Trigonal NaGaIn2Br6 from first principles

This crystal was built from NaScIn2Cl6 (R3) by replacing Sc by Ga, then replacing Cl by Br.

Our DFT code relaxed the cell in r2SCAN, with our DFT code's soft PAW datasets, plane waves to 500 eV, Gaussian smearing of 0.02 eV. A copy was also relaxed with the hybrid HSE06 (VASP), PBEsol (our DFT code) and r2SCAN+SOC (our DFT code).

Computing times, on virtual CPUs of a shared AMD EPYC server
Method | k-points | One run
r2SCAN (our DFT code) | 4×4×4 | 40 s on 1 CPU
PBEsol (our DFT code) | 4×4×4 | 20 s on 1 CPU
r2SCAN+SOC (our DFT code) | 4×4×4 | 48 s on 2 CPUs
DD-PBE0 (our DFT code) | 2×2×2 | 37 s on 1 CPU
HSE06 (VASP) | 2×2×2 | not given
One run is the wall time to compute the 10-atom cell from scratch, at fixed geometry with those k-points, plus any analysis of its bands, orbitals and charges, which differs between methods. One run of DD-PBE0 (our DFT code) leaves out the run for its permittivity. Semilocal runs correct the energies, forces and stresses of HSE06 (VASP) for a coarse k-mesh, and a single run's time leaves them out.

The formation energy's elemental references include the Br2 molecule. The HSE06 k-mesh is coarse, which can put its gap about 0.05 eV off.

Property | r2SCAN | HSE06 | PBEsol | r2SCAN+SOC
Band gap (eV) | 1.72 | 2.32 | 1.36 | 1.71
Formation energy (eV/atom) | −1.092 | −0.992 | −0.956 | −1.088
Volume per atom (Å³) | 30.99 | 31.93 | 29.96 | 31.02
Mean static permittivity | n/a | n/a | 16.3 | n/a
Bulk modulus (GPa) | n/a | n/a | 15 | n/a
Harmonic-mean electron mass (m_e) | 0.875 | 0.783 | 1.396 | 0.882

In r2SCAN the gap is indirect; the valence edge is mainly Br p and In s; the conduction edge is mainly Ga s and Br p. Local-orbital LDA in the program SIESTA disagrees on the harmonic-mean electron mass, giving 1.803 m_e.

At 0 K, r2SCAN finds no imaginary vibration at the zone centre.

The crystal is trigonal (R-3). Its primitive cell in extended XYZ format, in Å:
10
Lattice="3.9168 2.2614 5.8311 -3.9168 2.2614 5.8311 0 -4.5227 5.8311" pbc="T T T"
Na 0 0 17.487
Br -1.451 -1.487 10.219
Br 2.013 -0.513 10.219
Br -0.562 2 10.219
Br -2.013 0.513 7.261
Br 0.562 -2 7.261
Br 1.451 1.487 7.261
Ga 0 0 8.74
In 0 0 4.681
In 0 0 12.8

Na has 6 Br at 2.96 Å; In has 6 Br at 3.31 to 3.38 Å; Ga has 6 Br at 2.55 Å.